Relaxed structures: Hf2Ag

Hydrostatic pressure was applied to Hf2Ag. The atoms and the lattice relaxed at each pressure.

Hf2Ag (I4/mmm), at 1.5 GPa, relaxed in PBEsol (VASP):
{"group": "I4/mmm", "cell": {"a": 3.166, "c": 11.731}, "sites": [["Ag", "2a", 0, 0, 0], ["Hf", "4e", 0, 0, 0.3357]]}

Hf2Ag (I4/mmm), at 3 GPa, relaxed in PBEsol (VASP):
{"group": "I4/mmm", "cell": {"a": 3.154, "c": 11.687}, "sites": [["Ag", "2a", 0, 0, 0], ["Hf", "4e", 0, 0, 0.3358]]}

Hf2Ag (I4/mmm), at 6 GPa, relaxed in PBEsol (VASP):
{"group": "I4/mmm", "cell": {"a": 3.132, "c": 11.609}, "sites": [["Ag", "2a", 0, 0, 0], ["Hf", "4e", 0, 0, 0.336]]}
